Relaxed structures: Na2MgHgF6

The Na and Hg atoms of Na2MgHgF6 were arranged in different patterns on the sites that they share. All patterns used one cell of 20 atoms with 6 of these sites, and the atoms and the lattice relaxed.

Na2MgHgF6 (R3), R3 order with 100% unlike pairs, relaxed in HSE06 (VASP):
{"group": "R3", "cell": {"a": 5.645, "c": 14.705}, "sites": [["F", "9b", 0.0169, 0.2844, 0.3813], ["F", "9b", 0.0534, 0.7105, 0.8919], ["Hg", "3a", 0, 0, 0.7866], ["Mg", "3a", 0, 0, 0.2933], ["Na", "3a", 0, 0, 0.5064], ["Na", "3a", 0, 0, 0]]}

Na2MgHgF6 (R3), R3 order with 100% unlike pairs, relaxed in PBEsol (VASP):
{"group": "R3", "cell": {"a": 5.642, "c": 14.573}, "sites": [["F", "9b", 0.0154, 0.2828, 0.3815], ["F", "9b", 0.0524, 0.7103, 0.8917], ["Hg", "3a", 0, 0, 0.7861], ["Mg", "3a", 0, 0, 0.2926], ["Na", "3a", 0, 0, 0.0004], ["Na", "3a", 0, 0, 0.507]]}

Na2MgHgF6 (R3), R3 order with 100% unlike pairs, relaxed in r2SCAN (VASP):
{"group": "R3", "cell": {"a": 5.608, "c": 14.504}, "sites": [["F", "9b", 0.0091, 0.6269, 0.4409], ["F", "9b", 0.0622, 0.3878, 0.2844], ["Hg", "3a", 0, 0, 0.2153], ["Mg", "3a", 0, 0, 0.707], ["Na", "3a", 0, 0, 0.0022], ["Na", "3a", 0, 0, 0.4943]]}

Na2MgHgF6 (R3), R3 order with 77% unlike pairs, relaxed in HSE06 (VASP):
{"group": "R3", "cell": {"a": 5.64, "c": 29.445}, "sites": [["F", "9b", 0.017, 0.7299, 0.81], ["F", "9b", 0.0211, 0.7357, 0.309], ["F", "9b", 0.0521, 0.3466, 0.554], ["F", "9b", 0.0544, 0.3432, 0.0543], ["Hg", "3a", 0, 0, 0.1055], ["Hg", "3a", 0, 0, 0.2479], ["Mg", "3a", 0, 0, 0.3533], ["Mg", "3a", 0, 0, 0.852], ["Na", "3a", 0, 0, 0.5021], ["Na", "3a", 0, 0, 0.6089], ["Na", "3a", 0, 0, 0.7451], ["Na", "3a", 0, 0, 0.9978]]}

Na2MgHgF6 (R3), R3 order with 77% unlike pairs, relaxed in PBEsol (VASP):
{"group": "R3", "cell": {"a": 5.637, "c": 29.136}, "sites": [["F", "9b", 0.0152, 0.7302, 0.8099], ["F", "9b", 0.022, 0.7352, 0.309], ["F", "9b", 0.0528, 0.3442, 0.5543], ["F", "9b", 0.0537, 0.3426, 0.0545], ["Hg", "3a", 0, 0, 0.106], ["Hg", "3a", 0, 0, 0.2474], ["Mg", "3a", 0, 0, 0.3533], ["Mg", "3a", 0, 0, 0.8526], ["Na", "3a", 0, 0, 0.5011], ["Na", "3a", 0, 0, 0.6084], ["Na", "3a", 0, 0, 0.745], ["Na", "3a", 0, 0, 0.9978]]}

Na2MgHgF6 (R3), R3 order with 77% unlike pairs, relaxed in r2SCAN (VASP):
{"group": "R3", "cell": {"a": 5.605, "c": 29.005}, "sites": [["F", "9b", 0.0124, 0.7284, 0.8101], ["F", "9b", 0.0201, 0.7333, 0.3088], ["F", "9b", 0.0516, 0.3436, 0.054], ["F", "9b", 0.057, 0.3427, 0.5545], ["Hg", "3a", 0, 0, 0.1058], ["Hg", "3a", 0, 0, 0.2465], ["Mg", "3a", 0, 0, 0.3529], ["Mg", "3a", 0, 0, 0.8527], ["Na", "3a", 0, 0, 0.5022], ["Na", "3a", 0, 0, 0.6088], ["Na", "3a", 0, 0, 0.7453], ["Na", "3a", 0, 0, 0.9979]]}

Na2MgHgF6 (R3), R3 order with 50% unlike pairs, relaxed in HSE06 (VASP):
{"group": "R3", "cell": {"a": 5.657, "c": 28.913}, "sites": [["F", "9b", 0.0177, 0.7358, 0.8071], ["F", "9b", 0.0327, 0.6313, 0.9806], ["F", "9b", 0.051, 0.3425, 0.5523], ["F", "9b", 0.0609, 0.349, 0.058], ["Hg", "3a", 0, 0, 0.4986], ["Hg", "3a", 0, 0, 0.7348], ["Mg", "3a", 0, 0, 0.3523], ["Mg", "3a", 0, 0, 0.8531], ["Na", "3a", 0, 0, 0.1068], ["Na", "3a", 0, 0, 0.2513], ["Na", "3a", 0, 0, 0.608], ["Na", "3a", 0, 0, 0.9955]]}

Na2MgHgF6 (R3), R3 order with 50% unlike pairs, relaxed in PBEsol (VASP):
{"group": "R3", "cell": {"a": 5.65, "c": 28.449}, "sites": [["F", "9b", 0.0172, 0.7365, 0.8063], ["F", "9b", 0.0287, 0.6264, 0.9814], ["F", "9b", 0.0504, 0.3423, 0.5528], ["F", "9b", 0.0626, 0.3462, 0.0588], ["Hg", "3a", 0, 0, 0.4972], ["Hg", "3a", 0, 0, 0.7316], ["Mg", "3a", 0, 0, 0.3535], ["Mg", "3a", 0, 0, 0.8526], ["Na", "3a", 0, 0, 0.1077], ["Na", "3a", 0, 0, 0.2508], ["Na", "3a", 0, 0, 0.6071], ["Na", "3a", 0, 0, 0.9957]]}

Na2MgHgF6 (R3), R3 order with 50% unlike pairs, relaxed in r2SCAN (VASP):
{"group": "R3", "cell": {"a": 5.624, "c": 27.949}, "sites": [["F", "9b", 0.0083, 0.3829, 0.7799], ["F", "9b", 0.0127, 0.4016, 0.2737], ["F", "9b", 0.0703, 0.7141, 0.3511], ["F", "9b", 0.0743, 0.6902, 0.8602], ["Hg", "3a", 0, 0, 0.2717], ["Hg", "3a", 0, 0, 0.5057], ["Mg", "3a", 0, 0, 0.1468], ["Mg", "3a", 0, 0, 0.6458], ["Na", "3a", 0, 0, 0.0045], ["Na", "3a", 0, 0, 0.3948], ["Na", "3a", 0, 0, 0.7495], ["Na", "3a", 0, 0, 0.8921]]}

Na2MgHgF6 (R3), R3 order with 46% unlike pairs, relaxed in HSE06 (VASP):
{"group": "R3", "cell": {"a": 5.595, "c": 30.457}, "sites": [["F", "9b", 0.024, 0.6164, 0.9814], ["F", "9b", 0.0292, 0.6321, 0.4819], ["F", "9b", 0.0547, 0.3444, 0.5558], ["F", "9b", 0.0592, 0.3425, 0.0549], ["Hg", "3a", 0, 0, 0.1026], ["Hg", "3a", 0, 0, 0.5046], ["Mg", "3a", 0, 0, 0.3533], ["Mg", "3a", 0, 0, 0.856], ["Na", "3a", 0, 0, 0.2547], ["Na", "3a", 0, 0, 0.6055], ["Na", "3a", 0, 0, 0.7005], ["Na", "3a", 0, 0, 0.9953]]}

Na2MgHgF6 (R3), R3 order with 46% unlike pairs, relaxed in PBEsol (VASP):
{"group": "R3", "cell": {"a": 5.589, "c": 30.225}, "sites": [["F", "9b", 0.0086, 0.3918, 0.2783], ["F", "9b", 0.0109, 0.3874, 0.7773], ["F", "9b", 0.0649, 0.7006, 0.8519], ["F", "9b", 0.0745, 0.7177, 0.3521], ["Hg", "3a", 0, 0, 0.4957], ["Hg", "3a", 0, 0, 0.8971], ["Mg", "3a", 0, 0, 0.144], ["Mg", "3a", 0, 0, 0.6466], ["Na", "3a", 0, 0, 0.0045], ["Na", "3a", 0, 0, 0.2987], ["Na", "3a", 0, 0, 0.3947], ["Na", "3a", 0, 0, 0.7456]]}

Na2MgHgF6 (R3), R3 order with 46% unlike pairs, relaxed in r2SCAN (VASP):
{"group": "R3", "cell": {"a": 5.556, "c": 30.109}, "sites": [["F", "9b", 0.0099, 0.3854, 0.7766], ["F", "9b", 0.0099, 0.39, 0.2789], ["F", "9b", 0.0694, 0.7052, 0.851], ["F", "9b", 0.0732, 0.7174, 0.3524], ["Hg", "3a", 0, 0, 0.4963], ["Hg", "3a", 0, 0, 0.8973], ["Mg", "3a", 0, 0, 0.1428], ["Mg", "3a", 0, 0, 0.6471], ["Na", "3a", 0, 0, 0.0047], ["Na", "3a", 0, 0, 0.3006], ["Na", "3a", 0, 0, 0.3953], ["Na", "3a", 0, 0, 0.745]]}
